Relaxed structures: Ba3Zn2Ge4

The outermost plane of Zn on both faces of a (110) film of Ba3Zn2Ge4 was replaced by Mg, Cd or Hg. The film has 18 atoms in its cell. They relaxed, at the in-plane lattice that an earlier step gave it.

A (110) film of Ba3Zn2Ge4, about 8 Å thick (on the ordered crystal's own axes), relaxed in PBEsol:
18
Lattice="8.9395 0.0002 0 -0.3867 6.517 0 0 0 20.2607" pbc="T T F"
Ba 5.829 1.214 6.725
Ge 0.099 1.717 6.861
Zn 2.185 0.576 6.965
Ge 5.249 4.45 7.837
Ba 8.505 4.89 7.875
Ge 3.213 5.779 8.375
Ge 8.177 1.678 9.216
Ba 2.664 2.558 9.406
Zn 6.122 3.005 9.705
Zn 2.043 5.679 10.556
Ba 5.502 6.126 10.854
Ge 0.375 0.489 11.045
Ge 4.953 2.905 11.886
Ba 8.601 3.795 12.386
Ge 2.917 4.234 12.423
Zn 6.367 1.591 13.295
Ge 8.454 0.45 13.4
Ba 2.724 0.953 13.535

A (110) film of Ba3Zn2Ge4, about 8 Å thick (on the ordered crystal's own axes), relaxed in r2SCAN:
18
Lattice="8.9395 0.0002 0 -0.3867 6.517 0 0 0 20.2607" pbc="T T F"
Ba 5.813 1.201 6.628
Ge 0.11 1.715 6.841
Zn 2.184 0.569 6.933
Ge 5.211 4.427 7.802
Ba 8.487 4.879 7.814
Ge 3.186 5.769 8.353
Ge 8.179 1.673 9.206
Ba 2.665 2.555 9.411
Zn 6.115 3.006 9.686
Zn 2.051 5.678 10.575
Ba 5.501 6.129 10.85
Ge 0.373 0.494 11.054
Ge 4.98 2.915 11.908
Ba 8.618 3.806 12.446
Ge 2.955 4.257 12.458
Zn 6.369 1.598 13.328
Ge 8.443 0.452 13.419
Ba 2.74 0.966 13.632

A (110) film of Ba3Zn2Ge4, about 8 Å thick (on the ordered crystal's own axes), with Mg for the outermost Zn, relaxed in PBEsol:
18
Lattice="8.9395 0.0002 0 -0.3867 6.517 0 0 0 19.8096" pbc="T T F"
Mg 2.276 0.616 6.31
Ba 5.919 1.233 6.51
Ge 0.066 1.874 6.667
Ge 5.244 4.43 7.653
Ba 8.515 4.982 7.735
Ge 3.24 5.795 8.12
Ge 8.183 1.723 9.015
Ba 2.661 2.528 9.134
Zn 6.118 3.017 9.516
Zn 2.048 5.668 10.294
Ba 5.505 6.156 10.676
Ge 0.37 0.444 10.795
Ge 4.926 2.889 11.69
Ba 8.591 3.702 12.075
Ge 2.922 4.254 12.157
Ge 8.486 0.293 13.143
Ba 2.634 0.934 13.299
Mg 6.276 1.551 13.5

A (110) film of Ba3Zn2Ge4, about 8 Å thick (on the ordered crystal's own axes), with Mg for the outermost Zn, relaxed in r2SCAN:
18
Lattice="8.9395 0.0002 0 -0.3867 6.517 0 0 0 19.8096" pbc="T T F"
Mg 2.266 0.596 6.278
Ba 5.921 1.225 6.402
Ge 0.081 1.856 6.652
Ge 5.22 4.414 7.626
Ba 8.506 4.964 7.694
Ge 3.217 5.78 8.082
Ge 8.181 1.716 9.008
Ba 2.667 2.521 9.135
Zn 6.108 3.018 9.501
Zn 2.058 5.667 10.308
Ba 5.499 6.163 10.675
Ge 0.372 0.451 10.802
Ge 4.949 2.904 11.728
Ba 8.6 3.72 12.115
Ge 2.946 4.27 12.183
Ge 8.472 0.312 13.157
Ba 2.632 0.943 13.408
Mg 6.286 1.572 13.531

A (110) film of Ba3Zn2Ge4, about 8 Å thick (on the ordered crystal's own axes), with Cd for the outermost Zn, relaxed in PBEsol:
18
Lattice="8.9395 0.0002 0 -0.3867 6.517 0 0 0 19.8096" pbc="T T F"
Cd 2.244 0.655 6.462
Ba 5.821 1.214 6.482
Ge -0.016 1.839 6.613
Ge 5.242 4.415 7.632
Ba 8.511 4.964 7.697
Ge 3.234 5.746 8.149
Ge 8.19 1.724 9.006
Ba 2.657 2.533 9.176
Zn 6.128 3.013 9.496
Zn 2.038 5.671 10.313
Ba 5.509 6.152 10.633
Ge 0.362 0.443 10.803
Ge 4.932 2.939 11.66
Ba 8.595 3.72 12.112
Ge 2.924 4.269 12.178
Ge 8.569 0.328 13.196
Ba 2.732 0.953 13.328
Cd 6.309 1.513 13.348

A (110) film of Ba3Zn2Ge4, about 8 Å thick (on the ordered crystal's own axes), with Cd for the outermost Zn, relaxed in r2SCAN:
18
Lattice="8.9395 0.0002 0 -0.3867 6.517 0 0 0 19.8096" pbc="T T F"
Cd 2.242 0.64 6.413
Ba 5.816 1.205 6.375
Ge -0.007 1.842 6.598
Ge 5.214 4.398 7.604
Ba 8.498 4.961 7.654
Ge 3.22 5.74 8.127
Ge 8.187 1.718 9
Ba 2.659 2.524 9.169
Zn 6.119 3.017 9.481
Zn 2.046 5.667 10.329
Ba 5.506 6.16 10.641
Ge 0.366 0.449 10.81
Ge 4.946 2.945 11.682
Ba 8.607 3.724 12.156
Ge 2.952 4.286 12.205
Ge 8.56 0.325 13.211
Ba 2.736 0.962 13.434
Cd 6.311 1.527 13.396

A (110) film of Ba3Zn2Ge4, about 8 Å thick (on the ordered crystal's own axes), with Hg for the outermost Zn, relaxed in PBEsol:
18
Lattice="8.9395 0.0002 0 -0.3867 6.517 0 0 0 19.8096" pbc="T T F"
Hg 2.216 0.676 6.543
Ba 5.761 1.203 6.474
Ge -0.064 1.823 6.589
Ge 5.243 4.408 7.619
Ba 8.511 4.963 7.685
Ge 3.23 5.714 8.162
Ge 8.199 1.74 9.008
Ba 2.653 2.532 9.197
Zn 6.127 3.01 9.486
Zn 2.039 5.674 10.324
Ba 5.513 6.152 10.613
Ge 0.353 0.427 10.801
Ge 4.936 2.97 11.648
Ba 8.594 3.721 12.125
Ge 2.923 4.276 12.191
Ge 8.616 0.344 13.221
Ba 2.791 0.965 13.336
Hg 6.337 1.491 13.266

A (110) film of Ba3Zn2Ge4, about 8 Å thick (on the ordered crystal's own axes), with Hg for the outermost Zn, relaxed in r2SCAN:
18
Lattice="8.9395 0.0002 0 -0.3867 6.517 0 0 0 19.8096" pbc="T T F"
Ba 5.752 1.193 6.368
Hg 2.215 0.664 6.497
Ge -0.054 1.831 6.57
Ge 5.211 4.39 7.591
Ba 8.495 4.962 7.637
Ge 3.22 5.715 8.148
Ge 8.193 1.729 8.999
Ba 2.654 2.526 9.186
Zn 6.121 3.014 9.469
Zn 2.045 5.67 10.341
Ba 5.512 6.158 10.623
Ge 0.36 0.439 10.811
Ge 4.946 2.969 11.661
Ba 8.61 3.723 12.173
Ge 2.955 4.294 12.219
Ge 8.606 0.336 13.24
Hg 6.338 1.504 13.313
Ba 2.801 0.974 13.442
